Relaxed structures: Ag2MnSnS4

In Ag2MnSnS4, every Mn atom was replaced by Fe or Co. Each began in the structure of Ag2MnSnS4, and the atoms and the lattice relaxed within its symmetry.

Ag2MnSnS4 (I-42m), spin-polarized, relaxed in PBE (SIESTA):
{"group": "I-42m", "cell": {"a": 5.667, "c": 12.136}, "sites": [["Ag", "4d", 0, 0.5, 0.25], ["Mn", "2a", 0, 0, 0], ["S", "8i", 0.2455, 0.2455, 0.8832], ["Sn", "2b", 0, 0, 0.5]]}

Ag2FeSnS4 (I-42m), spin-polarized, relaxed in PBEsol (GPAW):
{"group": "I-42m", "cell": {"a": 5.506, "c": 11.583}, "sites": [["Ag", "4d", 0, 0.5, 0.25], ["Fe", "2a", 0, 0, 0], ["S", "8i", 0.2334, 0.2334, 0.8835], ["Sn", "2b", 0, 0, 0.5]]}

Ag2FeSnS4 (I-42m), spin-polarized, relaxed in PBE (SIESTA):
{"group": "I-42m", "cell": {"a": 5.617, "c": 12.016}, "sites": [["Ag", "4d", 0, 0.5, 0.25], ["Fe", "2a", 0, 0, 0], ["S", "8i", 0.2329, 0.2329, 0.8851], ["Sn", "2b", 0, 0, 0.5]]}

Ag2CoSnS4 (I-42m), spin-polarized, relaxed in PBEsol (GPAW):
{"group": "I-42m", "cell": {"a": 5.443, "c": 11.612}, "sites": [["Ag", "4d", 0, 0.5, 0.25], ["Co", "2a", 0, 0, 0], ["S", "8i", 0.2294, 0.2294, 0.8848], ["Sn", "2b", 0, 0, 0.5]]}

Ag2CoSnS4 (I-42m), spin-polarized, relaxed in PBE (SIESTA):
{"group": "I-42m", "cell": {"a": 5.546, "c": 12.083}, "sites": [["Ag", "4d", 0, 0.5, 0.25], ["Co", "2a", 0, 0, 0], ["S", "8i", 0.2307, 0.2307, 0.8862], ["Sn", "2b", 0, 0, 0.5]]}
